Relaxed structures: NbWRuCo5

One point defect at a time was put into NbWRuCo5: Co vacancy (site 2 of 5); W vacancy. The perfect cell has 32 atoms. Its lattice was held, and the atoms relaxed.

A neutral Co vacancy (site 2 of 5) in NbWRuCo5 (Pmm2), 32-atom cell, relaxed in r2SCAN:
{"group": "Fmm2", "cell": {"a": 7.302, "b": 14.477, "c": 14.506}, "sites": [["Co", "4a", 0, 0, 0.5027], ["Co", "8b", 0.25, 0.25, 0.122], ["Co", "8b", 0.25, 0.25, 0.378], ["Co", "8c", 0, 0.2479, 0.0026], ["Co", "8d", 0.2446, 0, 0.378], ["Co", "8d", 0.2468, 0, 0.6213], ["Co", "16e", 0.2459, 0.1263, 0.503], ["Co", "16e", 0.2494, 0.1255, 0.7463], ["Nb", "8c", 0, 0.1209, 0.8828], ["Nb", "8c", 0, 0.1262, 0.3774], ["Ru", "4a", 0, 0, 0.245], ["Ru", "4a", 0, 0, 0.7497], ["Ru", "8c", 0, 0.2494, 0.2468], ["W", "8c", 0, 0.1222, 0.1194], ["W", "8c", 0, 0.1256, 0.6231]]}

A neutral Co vacancy (site 2 of 5) in NbWRuCo5 (Pmm2), 32-atom cell, relaxed in PBEsol:
{"group": "Fmm2", "cell": {"a": 7.261, "b": 14.437, "c": 14.472}, "sites": [["Co", "4a", 0, 0, 0.4975], ["Co", "8b", 0.25, 0.25, 0.122], ["Co", "8b", 0.25, 0.25, 0.378], ["Co", "8c", 0, 0.248, 0.9976], ["Co", "8d", 0.2448, 0, 0.6218], ["Co", "8d", 0.2471, 0, 0.3788], ["Co", "16e", 0.2462, 0.126, 0.4972], ["Co", "16e", 0.2495, 0.1254, 0.2536], ["Nb", "8c", 0, 0.1208, 0.1172], ["Nb", "8c", 0, 0.1262, 0.6225], ["Ru", "4a", 0, 0, 0.2505], ["Ru", "4a", 0, 0, 0.7544], ["Ru", "8c", 0, 0.2495, 0.7529], ["W", "8c", 0, 0.1222, 0.8807], ["W", "8c", 0, 0.1255, 0.3772]]}

A neutral W vacancy in NbWRuCo5 (Pmm2), 32-atom cell, relaxed in r2SCAN:
{"group": "Fmm2", "cell": {"a": 7.302, "b": 14.477, "c": 14.506}, "sites": [["Co", "8b", 0.25, 0.25, 0.122], ["Co", "8b", 0.25, 0.25, 0.3775], ["Co", "8c", 0, 0.1232, 0.88], ["Co", "8c", 0, 0.126, 0.3773], ["Co", "8d", 0.2445, 0, 0.8813], ["Co", "8d", 0.2492, 0, 0.1205], ["Co", "16e", 0.2496, 0.1253, 0.7538], ["Co", "16e", 0.2498, 0.1247, 0.4968], ["Nb", "4a", 0, 0, 0.2583], ["Nb", "4a", 0, 0, 0.7528], ["Nb", "8c", 0, 0.2483, 0.2519], ["Ru", "8c", 0, 0.1174, 0.1155], ["Ru", "8c", 0, 0.125, 0.6229], ["W", "4a", 0, 0, 0.4968], ["W", "8c", 0, 0.249, 0.4974]]}

A neutral W vacancy in NbWRuCo5 (Pmm2), 32-atom cell, relaxed in PBEsol:
{"group": "Fmm2", "cell": {"a": 7.261, "b": 14.437, "c": 14.472}, "sites": [["Co", "8b", 0.25, 0.25, 0.1226], ["Co", "8b", 0.25, 0.25, 0.3778], ["Co", "8c", 0, 0.1231, 0.1202], ["Co", "8c", 0, 0.1259, 0.6228], ["Co", "8d", 0.2433, 0, 0.1184], ["Co", "8d", 0.2484, 0, 0.8798], ["Co", "16e", 0.2496, 0.1244, 0.0032], ["Co", "16e", 0.2499, 0.1253, 0.2465], ["Nb", "4a", 0, 0, 0.2474], ["Nb", "4a", 0, 0, 0.7418], ["Nb", "8c", 0, 0.2487, 0.7477], ["Ru", "8c", 0, 0.1178, 0.884], ["Ru", "8c", 0, 0.1249, 0.3769], ["W", "4a", 0, 0, 0.5034], ["W", "8c", 0, 0.2488, 0.5027]]}
